Relaxed structures: Hf3SSe2Te3

One point defect at a time was put into a sheet of Hf3SSe2Te3: S vacancy; Se-on-S antisite. The perfect cell has 36 atoms. Its lattice was held, and the atoms relaxed.

A sheet of Hf3SSe2Te3, relaxed in PBEsol (GPAW):
36
Lattice="13.0765 0 0 -6.5382 11.3245 0 0 0 16.3727" pbc="T T F"
Te 4.367 0.013 6.506
Te 10.905 0.013 6.506
Te 1.097 1.874 6.506
Te 7.636 1.874 6.506
Te 4.343 3.775 6.506
Te 10.882 3.775 6.506
Te 1.097 5.676 6.506
Te 7.636 5.676 6.506
Te -2.172 7.536 6.506
Te 4.367 7.536 6.506
Te 1.074 9.437 6.506
Te 7.612 9.437 6.506
Hf -1.076 1.91 8.381
Hf 5.462 1.91 8.381
Hf 2.153 3.775 8.381
Hf 8.691 3.775 8.381
Hf -1.076 5.639 8.381
Hf 5.462 5.639 8.381
Hf -4.346 7.573 8.381
Hf 2.193 7.573 8.381
Hf -1.116 9.437 8.381
Hf 5.422 9.437 8.381
Hf -4.346 11.302 8.381
Hf 2.193 11.302 8.381
S 0 3.775 9.683
S 6.538 3.775 9.683
S -3.269 9.437 9.683
S 3.269 9.437 9.683
Se 0 0 9.866
Se 6.538 0 9.866
Se 3.269 1.887 9.866
Se 9.807 1.887 9.866
Se -3.269 5.662 9.866
Se 3.269 5.662 9.866
Se 0 7.55 9.866
Se 6.538 7.55 9.866

A sheet of Hf3SSe2Te3, relaxed in r2SCAN (VASP):
36
Lattice="13.3758 0 0 -6.6879 11.5838 0 0 0 16.3727" pbc="T T F"
Te 4.467 0.014 6.543
Te 11.155 0.014 6.543
Te 1.123 1.916 6.543
Te 7.811 1.916 6.543
Te 4.442 3.861 6.543
Te 11.13 3.861 6.543
Te 1.123 5.806 6.543
Te 7.811 5.806 6.543
Te -2.221 7.708 6.543
Te 4.467 7.708 6.543
Te 1.098 9.653 6.543
Te 7.786 9.653 6.543
Hf -1.1 1.957 8.38
Hf 5.588 1.957 8.38
Hf 2.199 3.861 8.38
Hf 8.887 3.861 8.38
Hf -1.1 5.766 8.38
Hf 5.588 5.766 8.38
Hf -4.444 7.748 8.38
Hf 2.244 7.748 8.38
Hf -1.145 9.653 8.38
Hf 5.543 9.653 8.38
Hf -4.444 11.558 8.38
Hf 2.244 11.558 8.38
S 0 3.861 9.646
S 6.688 3.861 9.646
S -3.344 9.653 9.646
S 3.344 9.653 9.646
Se 0 0 9.83
Se 6.688 0 9.83
Se 3.344 1.931 9.83
Se 10.032 1.931 9.83
Se -3.344 5.792 9.83
Se 3.344 5.792 9.83
Se 0 7.723 9.83
Se 6.688 7.723 9.83

A neutral S vacancy in a sheet of Hf3SSe2Te3, 36-atom cell, relaxed in PBEsol (GPAW):
35
Lattice="13.0765 0 0 -6.5382 11.3245 0 0 0 16.3727" pbc="T T F"
Te 4.566 3.775 6.4
Te -2.283 7.729 6.4
Te 4.255 11.145 6.4
Te 4.364 0.041 6.533
Te 7.66 1.863 6.533
Te 7.66 5.687 6.533
Te 4.364 7.509 6.533
Te 1.052 9.421 6.533
Te 7.59 9.453 6.533
Te 1.063 1.934 6.582
Te -2.126 3.775 6.582
Te 1.063 5.616 6.582
Hf 11.805 1.573 8.151
Hf 2.542 3.775 8.151
Hf -1.271 5.977 8.151
Hf 2.164 0.026 8.401
Hf 5.568 1.893 8.422
Hf 8.748 3.775 8.401
Hf 5.568 5.657 8.422
Hf 2.164 7.523 8.401
Hf -4.414 7.656 8.422
Hf 5.384 9.336 8.422
Hf -1.154 9.538 8.422
Hf 2.125 11.218 8.422
S 6.61 3.775 9.733
S 3.233 9.375 9.733
S -3.305 9.499 9.733
Se 13.011 0.013 9.853
Se 9.851 1.837 9.853
Se 3.291 1.95 9.853
Se 3.291 5.6 9.853
Se -3.226 5.712 9.853
Se -0.065 7.537 9.853
Se 6.538 0 9.989
Se 6.538 7.55 9.989

A neutral S vacancy in a sheet of Hf3SSe2Te3, 36-atom cell, relaxed in r2SCAN (VASP):
35
Lattice="13.3758 0 0 -6.6879 11.5838 0 0 0 16.3727" pbc="T T F"
Te 4.649 3.861 6.418
Te -2.324 7.887 6.418
Te 4.363 11.419 6.418
Te 4.459 0.041 6.555
Te 7.838 1.91 6.555
Te 7.838 5.813 6.555
Te 4.459 7.681 6.555
Te 1.079 9.633 6.555
Te 7.767 9.673 6.555
Te 1.082 1.988 6.659
Te -2.163 3.861 6.659
Te 1.082 5.735 6.659
Hf 12.067 1.595 8.171
Hf 2.617 3.861 8.171
Hf -1.308 6.127 8.171
Hf 2.224 0.009 8.407
Hf 5.692 1.933 8.408
Hf 8.927 3.861 8.407
Hf 5.692 5.79 8.408
Hf 2.224 7.714 8.407
Hf -4.516 7.827 8.408
Hf 5.512 9.551 8.408
Hf -1.176 9.755 8.408
Hf 2.172 11.48 8.408
S 6.747 3.861 9.687
S 3.315 9.602 9.687
S -3.373 9.704 9.687
Se 10.058 1.875 9.823
Se 3.379 1.981 9.823
Se 3.379 5.742 9.823
Se -3.318 5.847 9.823
Se -0.061 7.728 9.823
Se 6.627 11.578 9.823
Se 6.688 0 9.944
Se 6.688 7.723 9.944

A neutral Se-on-S antisite in a sheet of Hf3SSe2Te3, 36-atom cell, relaxed in PBEsol (GPAW):
36
Lattice="13.0765 0 0 -6.5382 11.3245 0 0 0 16.3727" pbc="T T F"
Te 4.363 0.017 6.494
Te 10.903 0.011 6.498
Te 1.09 1.887 6.521
Te 7.64 1.875 6.494
Te -2.18 3.775 6.521
Te 4.346 3.775 6.498
Te 1.09 5.663 6.521
Te 7.64 5.675 6.494
Te -2.173 7.539 6.498
Te 4.363 7.533 6.494
Te 1.073 9.433 6.494
Te 7.611 9.442 6.494
Hf 5.468 1.909 8.368
Hf 11.985 1.885 8.388
Hf 2.182 3.775 8.388
Hf 8.693 3.775 8.374
Hf 5.468 5.64 8.368
Hf -1.091 5.665 8.388
Hf -4.35 7.578 8.368
Hf 2.192 7.571 8.374
Hf -1.119 9.443 8.368
Hf 5.42 9.431 8.368
Hf -4.347 11.303 8.374
Hf 2.188 11.296 8.368
S 6.539 3.775 9.673
S -3.27 9.438 9.673
S 3.269 9.436 9.673
Se 6.538 0 9.858
Se 3.285 1.876 9.863
Se 9.789 1.88 9.863
Se 0 3.775 9.881
Se 3.285 5.674 9.863
Se 9.789 5.67 9.863
Se 6.538 7.55 9.858
Se 0.002 7.569 9.863
Se 6.541 11.305 9.863

A neutral Se-on-S antisite in a sheet of Hf3SSe2Te3, 36-atom cell, relaxed in r2SCAN (VASP):
36
Lattice="13.3758 0 0 -6.6879 11.5838 0 0 0 16.3727" pbc="T T F"
Te 4.464 0.018 6.529
Te 11.153 0.011 6.534
Te 7.816 1.917 6.529
Te 4.446 3.861 6.534
Te 7.816 5.805 6.529
Te -2.223 7.712 6.534
Te 4.464 7.704 6.529
Te 1.096 9.648 6.529
Te 7.784 9.658 6.529
Te 1.115 1.93 6.561
Te -2.23 3.861 6.561
Te 1.115 5.792 6.561
Hf 12.259 1.928 8.39
Hf 5.596 1.955 8.367
Hf 2.233 3.861 8.39
Hf 8.889 3.861 8.373
Hf -1.116 5.795 8.39
Hf 5.596 5.767 8.367
Hf 2.243 7.747 8.373
Hf -4.449 7.754 8.367
Hf 5.541 9.646 8.367
Hf -1.147 9.66 8.367
Hf -4.445 11.559 8.373
Hf 2.239 11.552 8.367
S 6.689 3.861 9.635
S -3.344 9.654 9.635
S 3.344 9.653 9.635
Se 6.688 0 9.821
Se 3.362 1.918 9.828
Se 10.012 1.921 9.828
Se 0 3.861 9.847
Se 3.362 5.805 9.828
Se 10.012 5.801 9.828
Se 0.002 7.745 9.828
Se 6.688 7.723 9.821
Se 6.69 11.562 9.828
